Relaxed structures: Ti2Ag

Films of Ti2Ag with (001) faces were cut to different thicknesses. Each has the bulk's composition, and bare surfaces. The in-plane lattice was held at the bulk's, and all atoms relaxed.

The (001) surface of Ti2Ag (I4/mmm), 6.0 Å film, relaxed in PBE (VASP):
3
Lattice="2.9356 0 0 0 2.9356 0 0 0 17.1605" pbc="T T F"
Ti 0 0 6.58
Ag 1.468 1.468 8.58
Ti 0 0 10.581

The (001) surface of Ti2Ag (I4/mmm), 12.1 Å film, relaxed in PBE (VASP):
6
Lattice="2.9356 0 0 0 2.9356 0 0 0 23.1907" pbc="T T F"
Ti 0 0 6.585
Ag 1.468 1.468 8.595
Ti 0 0 10.662
Ti 1.468 1.468 12.529
Ag 0 0 14.595
Ti 1.468 1.468 16.606

The (001) surface of Ti2Ag (I4/mmm), 18.1 Å film, relaxed in PBE (VASP):
9
Lattice="2.9356 0 0 0 2.9356 0 0 0 29.221" pbc="T T F"
Ti 0 0 6.584
Ag 1.468 1.468 8.591
Ti 0 0 10.658
Ti 1.468 1.468 12.527
Ag 0 0 14.61
Ti 1.468 1.468 16.694
Ti 0 0 18.563
Ag 1.468 1.468 20.63
Ti 0 0 22.637
